Hexagonal YMn6Sn2Ge4 from first principles

YMn6Sn2Ge4 was built from YMn6Sn6 (P6/mmm) by replacing 66.7% of the Sn by Ge in an ordered pattern.

How was it computed?
Structure relaxed by PBE in the program VASP. Relaxed separately: the machine-learned potential MACE-MPA-0 and TPSS (VASP).

Computing times, on virtual CPUs of a shared server
Method | k-points | One run
PBE (VASP) | 7×7×4 | 2.8 min on 12 CPUs
TPSS (VASP) | 7×7×4 | 24 min on 16 CPUs
MACE-MPA-0 | n/a | under 1 s on 1 CPU
One run is the wall time to compute the 13-atom cell from scratch, at fixed geometry with those k-points, plus any analysis of its bands, orbitals and charges, which differs between methods.

The density of states is a broadened average over interpolated bands, and can be 20% or more from the value at the Fermi level itself. The formation energy's elemental references include antiferromagnetic fcc Mn. Bulk YMn6Sn2Ge4 was computed with parallel spins. At its relaxed geometry under PBE, one antiparallel start ends about 150 meV per magnetic atom higher, and no other order was tried.

Where are the atoms?
Hexagonal, P-6m2 (No. 187), with a = 5.261 Å, c = 8.531 Å
Mn 6n (0.0005, 0.5003, 0.251)
Y 1a (0, 0, 0)
Ge 1d (1/3, 2/3, 1/2), 1e (2/3, 1/3, 0), 2g (0, 0, 0.339)
Sn 1f (2/3, 1/3, 1/2), 1c (1/3, 2/3, 0)

What is known of its stability?
At 0 K, MACE-MPA-0 finds no imaginary vibration in a supercell of 52 atoms. Its PBE energy of mixing from YMn6Sn6 and YMn6Ge6 in the P6/mmm structure is +66 meV/atom.

What does the calculation predict?
Property | PBE | MACE-MPA-0 | TPSS
Formation energy (eV/atom) | −0.204 | −0.224 | n/a
Spin moment per atom (μB) | 0.93 | n/a | 0.92
Volume per atom (Å³) | 15.73 | 15.99 | 15.15
Bulk modulus (GPa) | n/a | 85 | n/a
Density of states within 0.4 eV of E_F (states/eV per atom) | 0.55 | n/a | 0.50

It has no band gap in PBE, and the states at the Fermi level are mainly Mn d.